Relaxed structures: PbZnS2

In PbZnS2, every S atom was replaced by Se or Te. Each began in the structure of PbZnS2, and the atoms and the lattice relaxed within its symmetry.

PbZnS2 (P3m1), unstable to distortion according to a learned potential, relaxed in rVV10:
{"group": "P3m1", "cell": {"a": 3.953, "c": 7.91}, "sites": [["Pb", "1c", "2/3", "1/3", 0.0097], ["S", "1a", 0, 0, 0.8168], ["S", "1c", "2/3", "1/3", 0.4245], ["Zn", "1a", 0, 0, 0.503]]}

PbZnTe2 (P3m1), unstable to distortion according to a learned potential, relaxed in rVV10:
{"group": "P3m1", "cell": {"a": 4.421, "c": 8.849}, "sites": [["Pb", "1c", "2/3", "1/3", 0.0134], ["Te", "1a", 0, 0, 0.8208], ["Te", "1c", "2/3", "1/3", 0.4148], ["Zn", "1a", 0, 0, 0.505]]}

PbZnSe2 (P3m1), held on the lattice of PbZnS2, relaxed in rVV10:
{"group": "P3m1", "cell": {"a": 3.953, "c": 7.911}, "sites": [["Pb", "1c", "2/3", "1/3", 0.0216], ["Se", "1a", 0, 0, 0.8152], ["Se", "1c", "2/3", "1/3", 0.4124], ["Zn", "1a", 0, 0, 0.5048]]}
